CoNi2In4 (R-3m)

This crystal was modelled from PdNi2Ge4 (R-3m) by replacing Pd by Co, then replacing Ge by In.

We optimised the atoms and lattice with plane-wave r2SCAN in VASP, keeping the symmetry. For comparison we relaxed it with PBEsol (VASP) and the machine-learned potential MACE-MPA-0.

Computing times, on virtual CPUs of a shared Intel Xeon server
Method | k-points | One run
r2SCAN (VASP) | 11×11×11 | 12 min on 16 CPUs
PBEsol (VASP) | 11×11×11 | 3.7 min on 16 CPUs
MACE-MPA-0 | n/a | under 1 s on 1 CPU
One run is the wall time to compute the 7-atom cell from scratch, at fixed geometry with those k-points, plus any analysis of its bands, orbitals and charges, which differs between methods.

r2SCAN tends to overstate a metal's moments. The density of states is a broadened average over interpolated bands, and can be 20% or more from the value at the Fermi level itself. The spins were started parallel, and another order may lie lower.

The crystal is trigonal, R-3m (No. 166, hexagonal axes), with a = 4.282 Å, c = 24.867 Å. Its sites are Ni 6c (0, 0, 0.0948); In 6c (0, 0, 0.2032), 6c (0, 0, 0.3839); Co 3a (0, 0, 0).

At 0 K, MACE-MPA-0 finds no imaginary vibration in a supercell of 28 atoms.

Property | Method and value
Formation energy (eV/atom) | r2SCAN gives 0.004, PBEsol gives 0.030, MACE-MPA-0 gives 0.051
Spin moment per atom (μB) | r2SCAN gives 0.30, PBEsol gives 0.17
Volume per atom (Å³) | r2SCAN gives 18.80, PBEsol gives 18.01, MACE-MPA-0 gives 19.06
Bulk modulus (GPa) | MACE-MPA-0 gives 72
Density of states at E_F (states/eV per atom) | r2SCAN gives 0.58, PBEsol gives 0.71

It has no band gap in r2SCAN.